Relaxed structures: PbCd3SeTe3

In PbCd3SeTe3, every Cd atom was replaced by Mg or Zn. Each began in the structure of PbCd3SeTe3, and the atoms and the lattice relaxed within its symmetry.

PbCd3SeTe3 (Pmm2), relaxed in r2SCAN (our DFT code):
{"group": "Pmm2", "cell": {"a": 4.705, "b": 9.236, "c": 6.703}, "sites": [["Cd", "1b", 0, 0.5, 0.0124], ["Cd", "2h", 0.5, 0.2539, 0.5075], ["Pb", "1a", 0, 0, 0.9633], ["Se", "1c", 0.5, 0, 0.7024], ["Te", "1d", 0.5, 0.5, 0.7679], ["Te", "2g", 0, 0.2573, 0.2695]]}

PbCd3SeTe3 (Pmm2), relaxed in LDA (VASP):
{"group": "Pmm2", "cell": {"a": 4.615, "b": 9.05, "c": 6.581}, "sites": [["Cd", "1b", 0, 0.5, 0.0121], ["Cd", "2h", 0.5, 0.2553, 0.5076], ["Pb", "1a", 0, 0, 0.9629], ["Se", "1c", 0.5, 0, 0.7002], ["Te", "1d", 0.5, 0.5, 0.7689], ["Te", "2g", 0, 0.2576, 0.2704]]}

PbCd3SeTe3 (Pmm2), relaxed in r2SCAN+rVV10 (our DFT code):
{"group": "Pmm2", "cell": {"a": 4.677, "b": 9.157, "c": 6.676}, "sites": [["Cd", "1b", 0, 0.5, 0.0127], ["Cd", "2h", 0.5, 0.2546, 0.5075], ["Pb", "1a", 0, 0, 0.9622], ["Se", "1c", 0.5, 0, 0.7015], ["Te", "1d", 0.5, 0.5, 0.769], ["Te", "2g", 0, 0.2567, 0.2698]]}

PbMg3SeTe3 (Pmm2), relaxed in r2SCAN+rVV10 (our DFT code):
{"group": "Pmm2", "cell": {"a": 4.635, "b": 9.042, "c": 6.599}, "sites": [["Mg", "1b", 0, 0.5, 0.0083], ["Mg", "2h", 0.5, 0.2496, 0.5085], ["Pb", "1a", 0, 0, 0.9671], ["Se", "1c", 0.5, 0, 0.6947], ["Te", "1d", 0.5, 0.5, 0.7664], ["Te", "2g", 0, 0.2619, 0.2732]]}

PbMg3SeTe3 (Pmm2), relaxed in LDA (CP2K):
{"group": "Pmm2", "cell": {"a": 4.625, "b": 8.974, "c": 6.529}, "sites": [["Mg", "1b", 0, 0.5, 0.0104], ["Mg", "2h", 0.5, 0.2492, 0.5078], ["Pb", "1a", 0, 0, 0.9642], ["Se", "1c", 0.5, 0, 0.7034], ["Te", "1d", 0.5, 0.5, 0.7661], ["Te", "2g", 0, 0.2574, 0.2702]]}

PbZn3SeTe3 (Pmm2), relaxed in PBEsol (our DFT code):
{"group": "Pmm2", "cell": {"a": 4.374, "b": 8.682, "c": 6.382}, "sites": [["Pb", "1a", 0, 0, 0.9626], ["Se", "1c", 0.5, 0, 0.6684], ["Te", "1d", 0.5, 0.5, 0.7755], ["Te", "2g", 0, 0.269, 0.2799], ["Zn", "1b", 0, 0.5, 0.0159], ["Zn", "2h", 0.5, 0.261, 0.509]]}

PbZn3SeTe3 (Pmm2), relaxed in LDA (VASP):
{"group": "Pmm2", "cell": {"a": 4.33, "b": 8.59, "c": 6.337}, "sites": [["Pb", "1a", 0, 0, 0.9622], ["Se", "1c", 0.5, 0, 0.6662], ["Te", "1d", 0.5, 0.5, 0.7762], ["Te", "2g", 0, 0.2694, 0.2806], ["Zn", "1b", 0, 0.5, 0.0159], ["Zn", "2h", 0.5, 0.2616, 0.5091]]}

PbZn3SeTe3 (Pmm2), relaxed in r2SCAN+rVV10 (our DFT code):
{"group": "Pmm2", "cell": {"a": 4.377, "b": 8.694, "c": 6.417}, "sites": [["Pb", "1a", 0, 0, 0.9616], ["Se", "1c", 0.5, 0, 0.6674], ["Te", "1d", 0.5, 0.5, 0.7762], ["Te", "2g", 0, 0.2689, 0.28], ["Zn", "1b", 0, 0.5, 0.0169], ["Zn", "2h", 0.5, 0.261, 0.509]]}

PbZn3SeTe3 (Pmm2), relaxed in HSE06 (VASP):
{"group": "Pmm2", "cell": {"a": 4.431, "b": 8.8, "c": 6.45}, "sites": [["Pb", "1a", 0, 0, 0.9635], ["Se", "1c", 0.5, 0, 0.6728], ["Te", "1d", 0.5, 0.5, 0.774], ["Te", "2g", 0, 0.2687, 0.2789], ["Zn", "1b", 0, 0.5, 0.0157], ["Zn", "2h", 0.5, 0.2594, 0.5081]]}

PbZn3SeTe3 (Pmm2), held on the lattice of PbCd3SeTe3, relaxed in r2SCAN (our DFT code):
{"group": "Pmm2", "cell": {"a": 4.705, "b": 9.236, "c": 6.703}, "sites": [["Pb", "1a", 0, 0, 0.9598], ["Se", "1c", 0.5, 0, 0.6764], ["Te", "1d", 0.5, 0.5, 0.773], ["Te", "2g", 0, 0.2686, 0.2785], ["Zn", "1b", 0, 0.5, 0.0215], ["Zn", "2h", 0.5, 0.2565, 0.5062]]}

PbZn3SeTe3 (Pmm2), held on the lattice of PbCd3SeTe3, relaxed in PBEsol (our DFT code):
{"group": "Pmm2", "cell": {"a": 4.66, "b": 9.145, "c": 6.632}, "sites": [["Pb", "1a", 0, 0, 0.9614], ["Se", "1c", 0.5, 0, 0.6771], ["Te", "1d", 0.5, 0.5, 0.7724], ["Te", "2g", 0, 0.2687, 0.2785], ["Zn", "1b", 0, 0.5, 0.0193], ["Zn", "2h", 0.5, 0.2569, 0.5064]]}

PbZn3SeTe3 (Pmm2), held on the lattice of PbCd3SeTe3, relaxed in r2SCAN+rVV10 (our DFT code):
{"group": "Pmm2", "cell": {"a": 4.677, "b": 9.158, "c": 6.675}, "sites": [["Pb", "1a", 0, 0, 0.9599], ["Se", "1c", 0.5, 0, 0.6756], ["Te", "1d", 0.5, 0.5, 0.7733], ["Te", "2g", 0, 0.2685, 0.2789], ["Zn", "1b", 0, 0.5, 0.0205], ["Zn", "2h", 0.5, 0.2567, 0.5064]]}

PbZn3SeTe3 (Pmm2), held on the lattice of PbCd3SeTe3, relaxed in HSE06 (VASP):
{"group": "Pmm2", "cell": {"a": 4.71, "b": 9.253, "c": 6.704}, "sites": [["Pb", "1a", 0, 0, 0.9616], ["Se", "1c", 0.5, 0, 0.6803], ["Te", "1d", 0.5, 0.5, 0.7716], ["Te", "2g", 0, 0.2681, 0.2774], ["Zn", "1b", 0, 0.5, 0.0196], ["Zn", "2h", 0.5, 0.2558, 0.506]]}

PbZn3SeTe3 (Pmm2), held on the lattice of PbCd3SeTe3, relaxed in LDA (CP2K):
{"group": "Pmm2", "cell": {"a": 4.633, "b": 9.048, "c": 6.571}, "sites": [["Pb", "1a", 0, 0, 0.9612], ["Se", "1c", 0.5, 0, 0.6797], ["Te", "1d", 0.5, 0.5, 0.7716], ["Te", "2g", 0, 0.2675, 0.2778], ["Zn", "1b", 0, 0.5, 0.0182], ["Zn", "2h", 0.5, 0.256, 0.5069]]}
